Relaxed structures: NiSn

Films of NiSn were cut with (10-10) or (11-20) faces. Each has the bulk's composition, and bare surfaces. The in-plane lattice was held at the bulk's, and all atoms relaxed.

NiSn (P63/mmc), relaxed in r2SCAN+rVV10:
{"group": "P6_3/mmc", "cell": {"a": 3.93, "c": 5.024}, "sites": [["Ni", "2a", 0, 0, 0], ["Sn", "2c", "1/3", "2/3", 0.25]]}

The (10-10) surface of NiSn (P63/mmc), 13.6 Å film, relaxed in r2SCAN:
16
Lattice="3.9457 0 0 0 5.0428 0 0 0 25.474" pbc="T T F"
Sn 0 1.261 6.706
Ni 1.973 2.523 7.665
Ni 1.973 5.041 7.665
Sn 0 3.782 8.722
Sn 1.973 1.261 9.923
Ni 0 2.538 11.024
Ni 0 5.026 11.024
Sn 1.973 3.782 12.19
Sn 0 1.261 13.284
Ni 1.973 0.017 14.45
Ni 1.973 2.504 14.45
Sn 0 3.782 15.551
Sn 1.973 1.261 16.752
Ni 0 0.002 17.809
Ni 0 2.52 17.809
Sn 1.973 3.782 18.768

The (10-10) surface of NiSn (P63/mmc), 13.6 Å film, relaxed in PBEsol:
16
Lattice="3.9286 0 0 0 5.0144 0 0 0 25.474" pbc="T T F"
Sn 0 1.254 6.739
Ni 1.964 2.517 7.676
Ni 1.964 5.005 7.676
Sn 0 3.761 8.751
Sn 1.964 1.254 9.93
Ni 0 2.522 11.034
Ni 0 5 11.034
Sn 1.964 3.761 12.19
Sn 0 1.254 13.284
Ni 1.964 0.015 14.44
Ni 1.964 2.493 14.44
Sn 0 3.761 15.544
Sn 1.964 1.254 16.723
Ni 0 0.01 17.798
Ni 0 2.498 17.798
Sn 1.964 3.761 18.735

The (10-10) surface of NiSn (P63/mmc), 13.6 Å film, relaxed in r2SCAN+rVV10:
16
Lattice="3.93 0 0 0 5.0238 0 0 0 25.474" pbc="T T F"
Sn 0 1.256 6.715
Ni 1.965 2.516 7.678
Ni 1.965 5.02 7.678
Sn 0 3.768 8.74
Sn 1.965 1.256 9.929
Ni 0 2.529 11.031
Ni 0 5.007 11.031
Sn 1.965 3.768 12.192
Sn 0 1.256 13.282
Ni 1.965 0.017 14.443
Ni 1.965 2.495 14.443
Sn 0 3.768 15.545
Sn 1.965 1.256 16.734
Ni 0 0.004 17.796
Ni 0 2.508 17.796
Sn 1.965 3.768 18.759

The (11-20) surface of NiSn (P63/mmc), 13.7 Å film, relaxed in r2SCAN:
28
Lattice="5.0428 0 0 0 6.8342 0 0 0 24.7849" pbc="T T F"
Sn 3.782 1.207 6.509
Sn 1.261 5.627 6.509
Ni 0 3.417 6.57
Ni 2.521 3.417 6.57
Ni 0 0 8.419
Ni 2.521 0 8.419
Sn 1.261 2.27 8.455
Sn 3.782 4.564 8.455
Sn 3.782 1.134 10.406
Ni 0 3.417 10.427
Ni 2.521 3.417 10.427
Sn 1.261 5.701 10.406
Ni 0 0 12.392
Ni 2.521 0 12.392
Sn 1.261 2.276 12.392
Sn 3.782 4.558 12.392
Sn 3.782 1.134 14.378
Ni 0 3.417 14.358
Ni 2.521 3.417 14.358
Sn 1.261 5.701 14.378
Sn 1.261 2.27 16.33
Sn 3.782 4.564 16.33
Ni 0 0 16.365
Ni 2.521 0 16.365
Ni 0 3.417 18.215
Ni 2.521 3.417 18.215
Sn 3.782 1.207 18.276
Sn 1.261 5.627 18.276

The (11-20) surface of NiSn (P63/mmc), 13.7 Å film, relaxed in PBEsol:
28
Lattice="5.0144 0 0 0 6.8045 0 0 0 24.7849" pbc="T T F"
Sn 3.761 1.197 6.53
Sn 1.254 5.607 6.53
Ni 0 3.402 6.578
Ni 2.507 3.402 6.578
Ni 0 0 8.438
Ni 2.507 0 8.438
Sn 1.254 2.264 8.469
Sn 3.761 4.54 8.469
Sn 3.761 1.128 10.416
Ni 0 3.402 10.434
Ni 2.507 3.402 10.434
Sn 1.254 5.676 10.416
Ni 0 0 12.392
Ni 2.507 0 12.392
Sn 1.254 2.267 12.392
Sn 3.761 4.538 12.392
Sn 3.761 1.128 14.368
Ni 0 3.402 14.351
Ni 2.507 3.402 14.351
Sn 1.254 5.676 14.368
Ni 0 0 16.347
Ni 2.507 0 16.347
Sn 1.254 2.264 16.316
Sn 3.761 4.54 16.316
Ni 0 3.402 18.206
Ni 2.507 3.402 18.206
Sn 3.761 1.197 18.255
Sn 1.254 5.607 18.255

The (11-20) surface of NiSn (P63/mmc), 13.7 Å film, relaxed in r2SCAN+rVV10:
28
Lattice="5.0238 0 0 0 6.8069 0 0 0 24.7849" pbc="T T F"
Sn 3.768 1.193 6.52
Sn 1.256 5.614 6.52
Ni 0 3.403 6.582
Ni 2.512 3.403 6.582
Ni 0 0 8.436
Ni 2.512 0 8.436
Sn 1.256 2.264 8.468
Sn 3.768 4.543 8.468
Sn 3.768 1.129 10.415
Ni 0 3.403 10.433
Ni 2.512 3.403 10.433
Sn 1.256 5.678 10.415
Ni 0 0 12.392
Ni 2.512 0 12.392
Sn 1.256 2.267 12.392
Sn 3.768 4.54 12.392
Sn 3.768 1.129 14.37
Ni 0 3.403 14.351
Ni 2.512 3.403 14.351
Sn 1.256 5.678 14.37
Ni 0 0 16.349
Ni 2.512 0 16.349
Sn 1.256 2.264 16.317
Sn 3.768 4.543 16.317
Ni 0 3.403 18.203
Ni 2.512 3.403 18.203
Sn 3.768 1.193 18.265
Sn 1.256 5.614 18.265
